Relaxed structures: MnPt3

Films of MnPt3 with (0001) faces were cut to different thicknesses. Each has the bulk's composition, and bare surfaces. The in-plane lattice was held at the bulk's, and all atoms relaxed.

MnPt3 (P63/mmc), spin-polarized, relaxed in r2SCAN (VASP):
{"group": "P6_3/mmc", "cell": {"a": 5.516, "c": 9.106}, "sites": [["Mn", "2a", 0, 0, 0], ["Mn", "2c", "1/3", "2/3", 0.25], ["Pt", "6g", 0, 0.5, 0], ["Pt", "6h", 0.1677, 0.3355, 0.75]]}

MnPt3 (P63/mmc), spin-polarized, relaxed in PBEsol (VASP):
{"group": "P6_3/mmc", "cell": {"a": 5.461, "c": 8.991}, "sites": [["Mn", "2a", 0, 0, 0], ["Mn", "2c", "1/3", "2/3", 0.25], ["Pt", "6g", 0, 0.5, 0], ["Pt", "6h", 0.1671, 0.3342, 0.75]]}

The (0001) surface of MnPt3 (P63/mmc), 4.5 Å film, spin-polarized, relaxed in r2SCAN (VASP):
8
Lattice="5.516 0 0 -2.758 4.777 0 0 0 15.2464" pbc="T T F"
Pt 1.351 0.78 6.508
Pt 4.165 0.78 6.508
Mn 0 3.185 6.456
Pt 2.758 3.217 6.508
Pt -1.351 2.405 8.738
Pt 1.351 2.405 8.738
Pt 0 4.745 8.738
Mn 0 0 8.791

The (0001) surface of MnPt3 (P63/mmc), 4.5 Å film, spin-polarized, relaxed in PBEsol (VASP):
8
Lattice="5.4612 0 0 -2.7306 4.7295 0 0 0 15.2464" pbc="T T F"
Pt 1.34 0.774 6.519
Pt 4.121 0.774 6.519
Mn 0 3.153 6.499
Pt 2.731 3.182 6.519
Mn 0 0 8.747
Pt -1.34 2.379 8.727
Pt 1.34 2.379 8.727
Pt 0 4.701 8.727

The (0001) surface of MnPt3 (P63/mmc), 6.7 Å film, spin-polarized, relaxed in r2SCAN (VASP):
12
Lattice="5.516 0 0 -2.758 4.777 0 0 0 17.4927" pbc="T T F"
Mn 0 3.185 6.416
Pt 1.357 0.783 6.499
Pt 4.159 0.783 6.499
Pt 2.758 3.21 6.499
Mn 0 0 8.746
Pt 2.758 0 8.746
Pt -1.379 2.389 8.746
Pt 1.379 2.389 8.746
Pt 0 1.567 10.994
Pt -1.401 3.994 10.994
Pt 1.401 3.994 10.994
Mn 2.758 1.592 11.077

The (0001) surface of MnPt3 (P63/mmc), 6.7 Å film, spin-polarized, relaxed in PBEsol (VASP):
12
Lattice="5.4612 0 0 -2.7306 4.7295 0 0 0 17.4927" pbc="T T F"
Pt 1.343 0.775 6.524
Pt 4.118 0.775 6.524
Mn 0 3.153 6.454
Pt 2.731 3.179 6.524
Mn 0 0 8.746
Pt 2.731 0 8.746
Pt -1.365 2.365 8.746
Pt 1.365 2.365 8.746
Pt 0 1.55 10.968
Mn 2.731 1.577 11.039
Pt -1.388 3.954 10.968
Pt 1.388 3.954 10.968

The (0001) surface of MnPt3 (P63/mmc), 11.2 Å film, spin-polarized, relaxed in r2SCAN (VASP):
20
Lattice="5.516 0 0 -2.758 4.777 0 0 0 21.9854" pbc="T T F"
Mn 0 3.185 6.408
Pt 1.359 0.784 6.472
Pt 4.157 0.784 6.472
Pt 2.758 3.208 6.472
Mn 0 0 8.726
Pt 2.758 0.003 8.719
Pt 1.381 2.387 8.719
Pt 4.135 2.387 8.719
Pt 0 1.604 10.993
Mn 2.758 1.592 10.993
Pt -1.369 3.975 10.993
Pt 1.369 3.975 10.993
Mn 0 0 13.26
Pt 2.758 0.003 13.266
Pt 1.381 2.387 13.266
Pt 4.135 2.387 13.266
Pt 1.359 0.784 15.513
Pt 4.157 0.784 15.513
Pt 2.758 3.208 15.513
Mn 0 3.185 15.577

The (0001) surface of MnPt3 (P63/mmc), 11.2 Å film, spin-polarized, relaxed in PBEsol (VASP):
20
Lattice="5.4612 0 0 -2.7306 4.7295 0 0 0 21.9854" pbc="T T F"
Pt 1.344 0.776 6.516
Pt 4.117 0.776 6.516
Mn 0 3.153 6.462
Pt 2.731 3.177 6.516
Mn 0 0 8.74
Pt 2.731 0.002 8.743
Pt 1.367 2.364 8.743
Pt 4.094 2.364 8.743
Pt 0 1.582 10.993
Mn 2.731 1.577 10.993
Pt -1.361 3.939 10.993
Pt 1.361 3.939 10.993
Mn 0 0 13.245
Pt 2.731 0.002 13.242
Pt 1.367 2.364 13.242
Pt 4.094 2.364 13.242
Pt 1.344 0.776 15.469
Pt 4.117 0.776 15.469
Mn 0 3.153 15.524
Pt 2.731 3.177 15.469
